Orthorhombic CsCoAlF6 from first principles

The starting structure is that of CsMnCrF6 (Imma), with Mn replaced by Co, and Cr replaced by Al.

Method
VASP relaxed the atoms and the lattice in PBE+U, with PBE PAW potentials (F, Al, Co, Cs_sv), a 520 eV cutoff, Gaussian smearing of 0.05 eV, U = 3.32 eV on Co d and 4×4×4 k-points along the computed cell's own vectors. r2SCAN was run once at that geometry, with no U, from the same starting spins. The spins are collinear and spin–orbit coupling is left out, so no moment has an orbital part. An atom's moment is the part within a sphere round it, so the atoms' moments needn't add up to the cell's. In a test, such moments on V to Ni lay typically 0.2 to 0.4 μB from measured ordered moments. In a test, a search of spin orders like the one below ended with antiparallel spins for three in four known antiferromagnets, and with parallel ones for seven in eight ferromagnets.

Computing times, on virtual CPUs of a shared Intel Xeon server
Method | k-points | Work | Runs | Total CPU time
PBE+U (VASP) | 4×4×4 | 1 cell of 18 atoms, relaxed | 3 | 2 h
r2SCAN (VASP) | 4×4×4 | 1 cell of 18 atoms, fixed geometry | 1 | 89 min
A total includes any relaxation, mostly from another method's geometry, and further runs for band edges, spin states, other properties or references, whose cells and meshes can differ.

The PBE+U formation energy is against the pure elements, each relaxed by the same method but with no U on Co. It includes the fitted corrections of Wang et al. (2021) that the Materials Project uses: −0.462 eV for each F and −1.638 eV for each Co. In a test on known compounds, such values lay typically 0.05 eV per atom from measured enthalpies, and over 0.18 in one case of ten. It doesn't show whether the crystal is stable against other compounds.

Results
Net spin moment of the 18-atom cell: PBE+U gives 6.00 μB, r2SCAN gives 6.00 μB
Formation energy: PBE+U gives −3.260 eV/atom
Volume: PBE+U gives 15.18 Å³ per atom

In PBE+U the state given has parallel spins, and a gap at the computed k-points. Its spins started with sizes of 4 μB on Co. The crystal was first relaxed from a start with parallel spins, and one other pattern of signs was then tried at that geometry. The first state is the one given. The other had antiparallel spins that cancel, and lay 5 meV per atom of Co above it. So small a difference leaves the true order open. The relaxation kept the symmetry of the atoms and their starting spins. Any distortions of under 0.02 Å were then averaged out.

Structure
The crystal is orthorhombic (Imma). Its 18-atom cell in fractional coordinates:
a, b, c = 7.293, 7.293, 7.293 Å; α, β, γ = 121.11°, 119.39°, 89.57°
F 0.547 0.297 0.25
F 0.1695 0.9195 0.25
F 0.5554 0.3386 0.6342
F 0.2043 0.9211 0.8658
F 0.2043 0.3386 0.2832
F 0.5554 0.9211 0.2168
F 0.453 0.703 0.75
F 0.8305 0.0805 0.75
F 0.4446 0.6614 0.3658
F 0.7957 0.0789 0.1342
F 0.7957 0.6614 0.7168
F 0.4446 0.0789 0.7832
Al 0.5 0 0
Al 0.5 0.5 0.5
Co 0 0 0
Co 0.5 0 0.5
Cs 0.1277 0.3777 0.75
Cs 0.8723 0.6223 0.25

Spin moments in μB, in the same order of atoms:
PBE+U: 0.00 0.06 0.02 0.02 0.02 0.02 0.00 0.06 0.02 0.02 0.02 0.02 0.00 0.00 2.80 2.80 0.00 0.00
r2SCAN: 0.00 0.08 0.03 0.03 0.03 0.03 0.00 0.08 0.03 0.03 0.03 0.03 0.00 0.00 2.78 2.78 0.00 0.00